Crystal record: MgCdSn4O6 (Pm)

The starting structure is that of SnO (P4/nmm), with 1/6 of the Sn replaced by Cd and 1/6 of the Sn replaced by Mg in one ordered arrangement.

r2SCAN+D3(BJ): meta-GGA DFT (VASP), gave the structure
HSE06+D3(BJ): hybrid DFT (VASP), at the r2SCAN+D3(BJ) geometry
rev-vdW-DF2: plane-wave DFT (VASP), relaxed for itself

Computing times, on virtual CPUs of a shared AMD EPYC server
Method | k-points | One run
r2SCAN+D3(BJ) (VASP) | 5×7×3 | not given
r2SCAN+D3(BJ) (GPAW) | 5×7×3 | 14 min on 8 CPUs
rev-vdW-DF2 (VASP) | 5×7×3 | not given
TM (VASP) | 5×7×3 | not given
r2SCAN (VASP) | 5×7×3 | not given
HSE06+D3(BJ) (VASP) | 3×4×2 | not given
DSH (VASP) | 3×4×2 | not given
One run is the wall time to compute the 12-atom cell from scratch, at fixed geometry with those k-points, plus any analysis of its bands, orbitals and charges, which differs between methods. One run of DSH (VASP) leaves out the run for its permittivity.

A machine-learned potential finds that this structure, once disturbed, distorts and gains at least 6 meV per atom.

Property | r2SCAN+D3(BJ) | HSE06+D3(BJ) | rev-vdW-DF2
Band gap (eV) | 0.29 | 0.66 | 0.41
Formation energy (eV/atom) | −1.529 | n/a | −1.514
Volume per atom (Å³) | 17.33 | n/a | 18.06
Harmonic-mean electron mass (m_e) | n/a | n/a | 0.757
Harmonic-mean hole mass (m_e) | n/a | n/a | 1.64

At 0 K, the machine-learned potential MACE-MPA-0+D3(BJ) finds almost no stiffness against one strain.

The crystal is monoclinic, Pm (No. 6), with a = 5.669 Å, b = 3.966 Å, c = 9.249 Å, β = 91.1°. Its sites are O 1b (0.111, 1/2, 0.820), 1a (0.929, 0, 0.994), 1b (0.514, 1/2, 0.515), 1a (0.295, 0, 0.637), 1b (0.876, 1/2, 0.168), 1a (0.714, 0, 0.345); Mg 1b (0.645, 1/2, 0.323); Cd 1a (0.281, 0, 0.877); Sn 1a (0.659, 0, 0.584), 1b (0.795, 1/2, 0.938), 1a (0.031, 0, 0.219), 1b (0.150, 1/2, 0.582). Mg has 4 O at 1.94 to 2.03 Å; Cd has 4 O at 2.22 to 2.29 Å; Sn has 4 O at 2.11 to 2.24 Å.